Relaxed structures: V2W

In V2W, one V atom in 16 was replaced by Cr, Mn or Mo. All runs used one cell of 24 atoms, in which the atoms and the lattice relaxed.

V2W (Fd-3m), relaxed in HSE06:
{"group": "Fd-3m", "origin": 2, "cell": {"a": 6.933}, "sites": [["V", "16d", 0, 0, 0.5], ["W", "8a", 0.125, 0.125, 0.125]]}

Cr substituting for V in V2W (Fd-3m), 1 in 16, relaxed in r2SCAN:
{"group": "R-3m", "cell": {"a": 9.844, "c": 11.994}, "sites": [["Cr", "3b", 0, 0, 0.5], ["V", "9d", 0, 0.5, 0.5], ["V", "18f", 0, 0.25, 0], ["V", "18h", 0.083, 0.1659, 0.6642], ["W", "6c", 0, 0, 0.1261], ["W", "18h", 0.0014, 0.5007, 0.8752]]}

Cr substituting for V in V2W (Fd-3m), 1 in 16, relaxed in PBEsol:
{"group": "R-3m", "cell": {"a": 9.784, "c": 11.938}, "sites": [["Cr", "3b", 0, 0, 0.5], ["V", "9d", 0, 0.5, 0.5], ["V", "18f", 0, 0.25, 0], ["V", "18h", 0.083, 0.1659, 0.6646], ["W", "6c", 0, 0, 0.1259], ["W", "18h", 0.0009, 0.5005, 0.8751]]}

Cr substituting for V in V2W (Fd-3m), 1 in 16, relaxed in HSE06:
{"group": "R-3m", "cell": {"a": 9.817, "c": 11.915}, "sites": [["Cr", "3b", 0, 0, 0.5], ["V", "9d", 0, 0.5, 0.5], ["V", "18f", 0, 0.2498, 0], ["V", "18h", 0.0829, 0.1658, 0.6632], ["W", "6c", 0, 0, 0.1265], ["W", "18h", 0.0031, 0.5015, 0.8754]]}

Mn substituting for V in V2W (Fd-3m), 1 in 16, relaxed in r2SCAN:
{"group": "R-3m", "cell": {"a": 9.835, "c": 11.978}, "sites": [["Mn", "3b", 0, 0, 0.5], ["V", "9d", 0, 0.5, 0.5], ["V", "18f", 0, 0.2502, 0], ["V", "18h", 0.0827, 0.1653, 0.663], ["W", "6c", 0, 0, 0.1265], ["W", "18h", 0.0029, 0.5014, 0.8751]]}

Mn substituting for V in V2W (Fd-3m), 1 in 16, relaxed in PBEsol:
{"group": "R-3m", "cell": {"a": 9.772, "c": 11.927}, "sites": [["Mn", "3b", 0, 0, 0.5], ["V", "9d", 0, 0.5, 0.5], ["V", "18f", 0, 0.2503, 0], ["V", "18h", 0.0827, 0.1654, 0.6635], ["W", "6c", 0, 0, 0.1263], ["W", "18h", 0.002, 0.501, 0.8749]]}

Mn substituting for V in V2W (Fd-3m), 1 in 16, relaxed in HSE06:
{"group": "R-3m", "cell": {"a": 9.808, "c": 11.905}, "sites": [["Mn", "3b", 0, 0, 0.5], ["V", "9d", 0, 0.5, 0.5], ["V", "18f", 0, 0.25, 0], ["V", "18h", 0.0825, 0.165, 0.6617], ["W", "6c", 0, 0, 0.127], ["W", "18h", 0.0054, 0.5027, 0.8754]]}

Mo substituting for V in V2W (Fd-3m), 1 in 16, relaxed in r2SCAN:
{"group": "R-3m", "cell": {"a": 9.886, "c": 12.068}, "sites": [["Mo", "3b", 0, 0, 0.5], ["V", "9d", 0, 0.5, 0.5], ["V", "18f", 0, 0.2498, 0], ["V", "18h", 0.0839, 0.1678, 0.6675], ["W", "6c", 0, 0, 0.1246], ["W", "18h", 0.0043, 0.5021, 0.875]]}

Mo substituting for V in V2W (Fd-3m), 1 in 16, relaxed in PBEsol:
{"group": "R-3m", "cell": {"a": 9.826, "c": 12.01}, "sites": [["Mo", "3b", 0, 0, 0.5], ["V", "9d", 0, 0.5, 0.5], ["V", "18f", 0, 0.2498, 0], ["V", "18h", 0.084, 0.1679, 0.6678], ["W", "6c", 0, 0, 0.1246], ["W", "18h", 0.0039, 0.5019, 0.875]]}

Mo substituting for V in V2W (Fd-3m), 1 in 16, relaxed in HSE06:
{"group": "R-3m", "cell": {"a": 9.846, "c": 12.021}, "sites": [["Mo", "3b", 0, 0, 0.5], ["V", "9d", 0, 0.5, 0.5], ["V", "18f", 0, 0.2496, 0], ["V", "18h", 0.0838, 0.1677, 0.6676], ["W", "6c", 0, 0, 0.1246], ["W", "18h", 0.0044, 0.5022, 0.875]]}
